Relaxed structures: Zr5Al2C3

A uniaxial stress strained Zr5Al2C3 along [11-20]. Positive strain is tensile. Indices refer to the conventional cell of the ordered crystal (R-3m). The atoms and the rest of the lattice relaxed, so that the only stress is the imposed one.

Zr5Al2C3 (R-3m), -3% uniaxial strain along [11-20], relaxed in r2SCAN:
{"group": "C2/m", "cell": {"a": 5.796, "b": 3.229, "c": 17.486, "beta": 96.35}, "sites": [["Al", "4i", 0.0889, 0.5, 0.7892], ["C", "2a", 0, 0, 0], ["C", "4i", 0.1395, 0, 0.4181], ["Zr", "2d", 0, 0.5, 0.5], ["Zr", "4i", 0.1917, 0.5, 0.0734], ["Zr", "4i", 0.2154, 0, 0.6507]]}

Zr5Al2C3 (R-3m), -3% uniaxial strain along [11-20], relaxed in PBEsol:
{"group": "C2/m", "cell": {"a": 5.749, "b": 3.202, "c": 17.384, "beta": 96.35}, "sites": [["Al", "4i", 0.088, 0.5, 0.7891], ["C", "2a", 0, 0, 0], ["C", "4i", 0.1399, 0, 0.4185], ["Zr", "2d", 0, 0.5, 0.5], ["Zr", "4i", 0.1921, 0.5, 0.0732], ["Zr", "4i", 0.2145, 0, 0.6503]]}

Zr5Al2C3 (R-3m), -1.5% uniaxial strain along [11-20], relaxed in r2SCAN:
{"group": "C2/m", "cell": {"a": 5.781, "b": 3.279, "c": 17.426, "beta": 96.35}, "sites": [["Al", "4i", 0.0928, 0.5, 0.7892], ["C", "2a", 0, 0, 0], ["C", "4i", 0.1394, 0, 0.4181], ["Zr", "2d", 0, 0.5, 0.5], ["Zr", "4i", 0.1914, 0.5, 0.0733], ["Zr", "4i", 0.2162, 0, 0.6506]]}

Zr5Al2C3 (R-3m), -1.5% uniaxial strain along [11-20], relaxed in PBEsol:
{"group": "C2/m", "cell": {"a": 5.733, "b": 3.252, "c": 17.318, "beta": 96.34}, "sites": [["Al", "4i", 0.0922, 0.5, 0.7891], ["C", "2a", 0, 0, 0], ["C", "4i", 0.1396, 0, 0.4184], ["Zr", "2d", 0, 0.5, 0.5], ["Zr", "4i", 0.1915, 0.5, 0.0732], ["Zr", "4i", 0.2157, 0, 0.6503]]}

Zr5Al2C3 (R-3m), +1.5% uniaxial strain along [11-20], relaxed in r2SCAN:
{"group": "C2/m", "cell": {"a": 5.751, "b": 3.379, "c": 17.311, "beta": 96.36}, "sites": [["Al", "4i", 0.0999, 0.5, 0.7893], ["C", "2a", 0, 0, 0], ["C", "4i", 0.1393, 0, 0.4178], ["Zr", "2d", 0, 0.5, 0.5], ["Zr", "4i", 0.1909, 0.5, 0.0733], ["Zr", "4i", 0.2174, 0, 0.6506]]}

Zr5Al2C3 (R-3m), +1.5% uniaxial strain along [11-20], relaxed in PBEsol:
{"group": "C2/m", "cell": {"a": 5.701, "b": 3.351, "c": 17.196, "beta": 96.35}, "sites": [["Al", "4i", 0.1004, 0.5, 0.7892], ["C", "2a", 0, 0, 0], ["C", "4i", 0.1393, 0, 0.4181], ["Zr", "2d", 0, 0.5, 0.5], ["Zr", "4i", 0.1906, 0.5, 0.0731], ["Zr", "4i", 0.2177, 0, 0.6502]]}

Zr5Al2C3 (R-3m), +3% uniaxial strain along [11-20], relaxed in r2SCAN:
{"group": "C2/m", "cell": {"a": 5.735, "b": 3.429, "c": 17.256, "beta": 96.37}, "sites": [["Al", "4i", 0.1035, 0.5, 0.7893], ["C", "2a", 0, 0, 0], ["C", "4i", 0.1394, 0, 0.4177], ["Zr", "2d", 0, 0.5, 0.5], ["Zr", "4i", 0.1908, 0.5, 0.0733], ["Zr", "4i", 0.2179, 0, 0.6505]]}

Zr5Al2C3 (R-3m), +3% uniaxial strain along [11-20], relaxed in PBEsol:
{"group": "C2/m", "cell": {"a": 5.685, "b": 3.4, "c": 17.139, "beta": 96.35}, "sites": [["Al", "4i", 0.1045, 0.5, 0.7892], ["C", "2a", 0, 0, 0], ["C", "4i", 0.1392, 0, 0.418], ["Zr", "2d", 0, 0.5, 0.5], ["Zr", "4i", 0.1902, 0.5, 0.0731], ["Zr", "4i", 0.2186, 0, 0.6501]]}

Zr5Al2C3 (R-3m), +3% uniaxial strain along [11-20], other dimensions held, relaxed in r2SCAN:
{"group": "C2/m", "cell": {"a": 5.766, "b": 3.429, "c": 17.368, "beta": 96.35}, "sites": [["Al", "4i", 0.1019, 0.5, 0.7892], ["C", "2a", 0, 0, 0], ["C", "4i", 0.1396, 0, 0.418], ["Zr", "2d", 0, 0.5, 0.5], ["Zr", "4i", 0.1908, 0.5, 0.0729], ["Zr", "4i", 0.2173, 0, 0.6499]]}

Zr5Al2C3 (R-3m), +3% uniaxial strain along [11-20], other dimensions held, relaxed in PBEsol:
{"group": "C2/m", "cell": {"a": 5.718, "b": 3.4, "c": 17.255, "beta": 96.34}, "sites": [["Al", "4i", 0.1027, 0.5, 0.7891], ["C", "2a", 0, 0, 0], ["C", "4i", 0.1394, 0, 0.4183], ["Zr", "2d", 0, 0.5, 0.5], ["Zr", "4i", 0.1903, 0.5, 0.0726], ["Zr", "4i", 0.2179, 0, 0.6494]]}
